Monoclinic Si3N2P2 from first principles

This crystal was derived from Ge3N2P2 (Pm; itself made from Si3N4 by substitution) by replacing Ge by Si.

How was it computed?
The geometry is from PBE (VASP, 520 eV cutoff) under symmetry constraints. Values from the machine-learned potential MACE-MPA-0 follow a separate relaxation.

Computing times, on virtual CPUs of a shared server
Method | k-points | One run
PBE (VASP) | 5×10×4 | 3.5 min on 2 CPUs
MACE-MPA-0 | n/a | under 1 s on 1 CPU
One run is the wall time to compute the 14-atom cell from scratch, at fixed geometry with those k-points, plus any analysis of its bands, orbitals and charges, which differs between methods.

The density of states is a broadened average over interpolated bands, and can be 20% or more from the value at the Fermi level itself. The formation energy's elemental references include orthorhombic P.

Where are the atoms?
data_Si3N2P2
_symmetry_space_group_name_H-M 'Pm'
_symmetry_Int_Tables_number 6
_cell_length_a 7.538
_cell_length_b 3.116
_cell_length_c 8.541
_cell_angle_alpha 90
_cell_angle_beta 107.22
_cell_angle_gamma 90
loop_
_atom_site_label
_atom_site_fract_x
_atom_site_fract_y
_atom_site_fract_z
N1 0.6802 0 0.3241
N2 0.3093 0 0.3432
N3 0.9828 0.5 0.2971
N4 0.6546 0.5 0.6039
P1 0.2534 0.5 0.6588
P2 0.3687 0.5 0.0207
P3 0.0523 0 0.7015
P4 0.828 0 0.9595
Si1 0.444 0 0.2069
Si2 0.0363 0.5 0.9229
Si3 0.2216 0.5 0.3914
Si4 0.7304 0 0.5417
Si5 0.8634 0 0.2367
Si6 0.5748 0.5 0.7916

What does the calculation predict?
Method | Formation energy (eV/atom) | Volume per atom (Å³) | Bulk modulus (GPa) | Density of states within 0.4 eV of E_F (states/eV per atom)
PBE | −0.277 | 13.69 | n/a | 0.10
MACE-MPA-0 | −0.327 | 14.00 | 62 | n/a

It has no band gap in PBE, and the states at the Fermi level are mainly P p and Si p.

What is known of its stability?
At 0 K, MACE-MPA-0 finds it unstable, with imaginary vibration in a supercell of 56 atoms (down to 32i cm⁻¹).